Relaxed structures: Ge7SiC8

Hydrostatic pressure was applied to Ge7SiC8. The atoms and the lattice relaxed at each pressure.

Ge7SiC8 (R3m), unstable to distortion according to a learned potential, relaxed in rev-vdW-DF2 (VASP):
{"group": "R3m", "cell": {"a": 2.994, "c": 77.265}, "sites": [["C", "3a", 0, 0, 0.2394], ["C", "3a", 0, 0, 0.3369], ["C", "3a", 0, 0, 0.6084], ["C", "3a", 0, 0, 0.6279], ["C", "3a", 0, 0, 0.706], ["C", "3a", 0, 0, 0.7251], ["C", "3a", 0, 0, 0.8998], ["C", "3a", 0, 0, 0.9681], ["Ge", "3a", 0, 0, 0.0706], ["Ge", "3a", 0, 0, 0.1048], ["Ge", "3a", 0, 0, 0.2649], ["Ge", "3a", 0, 0, 0.362], ["Ge", "3a", 0, 0, 0.5015], ["Ge", "3a", 0, 0, 0.8728], ["Ge", "3a", 0, 0, 0.9936], ["Si", "3a", 0, 0, 0.4683]]}

Ge7SiC8 (R3m), at 0.5 GPa, relaxed in r2SCAN+rVV10 (VASP):
{"group": "R3m", "cell": {"a": 2.974, "c": 76.68}, "sites": [["C", "3a", 0, 0, 0.0317], ["C", "3a", 0, 0, 0.1004], ["C", "3a", 0, 0, 0.2745], ["C", "3a", 0, 0, 0.2938], ["C", "3a", 0, 0, 0.372], ["C", "3a", 0, 0, 0.3917], ["C", "3a", 0, 0, 0.6629], ["C", "3a", 0, 0, 0.7607], ["Ge", "3a", 0, 0, 0.0062], ["Ge", "3a", 0, 0, 0.1274], ["Ge", "3a", 0, 0, 0.4992], ["Ge", "3a", 0, 0, 0.6378], ["Ge", "3a", 0, 0, 0.7351], ["Ge", "3a", 0, 0, 0.8951], ["Ge", "3a", 0, 0, 0.9291], ["Si", "3a", 0, 0, 0.5322]]}

Ge7SiC8 (R3m), at 0.5 GPa, relaxed in rev-vdW-DF2 (VASP):
{"group": "R3m", "cell": {"a": 2.99, "c": 77.119}, "sites": [["C", "3a", 0, 0, 0.2392], ["C", "3a", 0, 0, 0.3369], ["C", "3a", 0, 0, 0.6083], ["C", "3a", 0, 0, 0.6279], ["C", "3a", 0, 0, 0.706], ["C", "3a", 0, 0, 0.7252], ["C", "3a", 0, 0, 0.8997], ["C", "3a", 0, 0, 0.9681], ["Ge", "3a", 0, 0, 0.0708], ["Ge", "3a", 0, 0, 0.1049], ["Ge", "3a", 0, 0, 0.2648], ["Ge", "3a", 0, 0, 0.362], ["Ge", "3a", 0, 0, 0.5015], ["Ge", "3a", 0, 0, 0.8726], ["Ge", "3a", 0, 0, 0.9936], ["Si", "3a", 0, 0, 0.4684]]}

Ge7SiC8 (R3m), at 1 GPa, relaxed in r2SCAN+rVV10 (VASP):
{"group": "R3m", "cell": {"a": 2.971, "c": 76.539}, "sites": [["C", "3a", 0, 0, 0.0318], ["C", "3a", 0, 0, 0.1005], ["C", "3a", 0, 0, 0.2744], ["C", "3a", 0, 0, 0.2938], ["C", "3a", 0, 0, 0.3721], ["C", "3a", 0, 0, 0.3917], ["C", "3a", 0, 0, 0.6629], ["C", "3a", 0, 0, 0.7608], ["Ge", "3a", 0, 0, 0.0062], ["Ge", "3a", 0, 0, 0.1275], ["Ge", "3a", 0, 0, 0.4991], ["Ge", "3a", 0, 0, 0.6378], ["Ge", "3a", 0, 0, 0.7352], ["Ge", "3a", 0, 0, 0.895], ["Ge", "3a", 0, 0, 0.929], ["Si", "3a", 0, 0, 0.5321]]}

Ge7SiC8 (R3m), at 1 GPa, relaxed in rev-vdW-DF2 (VASP):
{"group": "R3m", "cell": {"a": 2.986, "c": 76.984}, "sites": [["C", "3a", 0, 0, 0.032], ["C", "3a", 0, 0, 0.1004], ["C", "3a", 0, 0, 0.2747], ["C", "3a", 0, 0, 0.2939], ["C", "3a", 0, 0, 0.3722], ["C", "3a", 0, 0, 0.3917], ["C", "3a", 0, 0, 0.6631], ["C", "3a", 0, 0, 0.7609], ["Ge", "3a", 0, 0, 0.0064], ["Ge", "3a", 0, 0, 0.1275], ["Ge", "3a", 0, 0, 0.4984], ["Ge", "3a", 0, 0, 0.6379], ["Ge", "3a", 0, 0, 0.7352], ["Ge", "3a", 0, 0, 0.895], ["Ge", "3a", 0, 0, 0.9291], ["Si", "3a", 0, 0, 0.5315]]}

Ge7SiC8 (R3m), at 1.5 GPa, relaxed in r2SCAN+rVV10 (VASP):
{"group": "R3m", "cell": {"a": 2.967, "c": 76.393}, "sites": [["C", "3a", 0, 0, 0.0318], ["C", "3a", 0, 0, 0.1007], ["C", "3a", 0, 0, 0.2743], ["C", "3a", 0, 0, 0.2937], ["C", "3a", 0, 0, 0.3721], ["C", "3a", 0, 0, 0.3918], ["C", "3a", 0, 0, 0.6629], ["C", "3a", 0, 0, 0.761], ["Ge", "3a", 0, 0, 0.0063], ["Ge", "3a", 0, 0, 0.1277], ["Ge", "3a", 0, 0, 0.4989], ["Ge", "3a", 0, 0, 0.6377], ["Ge", "3a", 0, 0, 0.7353], ["Ge", "3a", 0, 0, 0.8949], ["Ge", "3a", 0, 0, 0.9289], ["Si", "3a", 0, 0, 0.532]]}

Ge7SiC8 (R3m), at 1.5 GPa, relaxed in rev-vdW-DF2 (VASP):
{"group": "R3m", "cell": {"a": 2.982, "c": 76.839}, "sites": [["C", "3a", 0, 0, 0.032], ["C", "3a", 0, 0, 0.1006], ["C", "3a", 0, 0, 0.2746], ["C", "3a", 0, 0, 0.2938], ["C", "3a", 0, 0, 0.3722], ["C", "3a", 0, 0, 0.3918], ["C", "3a", 0, 0, 0.6631], ["C", "3a", 0, 0, 0.761], ["Ge", "3a", 0, 0, 0.0064], ["Ge", "3a", 0, 0, 0.1277], ["Ge", "3a", 0, 0, 0.4983], ["Ge", "3a", 0, 0, 0.6379], ["Ge", "3a", 0, 0, 0.7353], ["Ge", "3a", 0, 0, 0.8949], ["Ge", "3a", 0, 0, 0.929], ["Si", "3a", 0, 0, 0.5315]]}
